Relaxed structures: K2MgCrF6

Hydrostatic pressure was applied to K2MgCrF6. The atoms and the lattice relaxed at each pressure.

K2MgCrF6 (I4/mmm), at 2.5 GPa, spin-polarized, relaxed in PBE (VASP):
{"group": "I4/mmm", "cell": {"a": 5.63, "c": 8.698}, "sites": [["Cr", "2b", 0, 0, 0.5], ["F", "4e", 0, 0, 0.2256], ["F", "8h", 0.249, 0.249, 0.5], ["K", "4d", 0, 0.5, 0.25], ["Mg", "2a", 0, 0, 0]]}

K2MgCrF6 (I4/mmm), at 5 GPa, spin-polarized, relaxed in PBE (VASP):
{"group": "I4/mmm", "cell": {"a": 5.583, "c": 8.546}, "sites": [["Cr", "2a", 0, 0, 0], ["F", "4e", 0, 0, 0.2721], ["F", "8h", 0.2499, 0.2499, 0], ["K", "4d", 0, 0.5, 0.25], ["Mg", "2b", 0, 0, 0.5]]}

K2MgCrF6 (I4/mmm), at 10 GPa, spin-polarized, relaxed in PBE (VASP):
{"group": "I4/mmm", "cell": {"a": 5.503, "c": 8.33}, "sites": [["Cr", "2b", 0, 0, 0.5], ["F", "4e", 0, 0, 0.2306], ["F", "8h", 0.2489, 0.2489, 0], ["K", "4d", 0, 0.5, 0.25], ["Mg", "2a", 0, 0, 0]]}
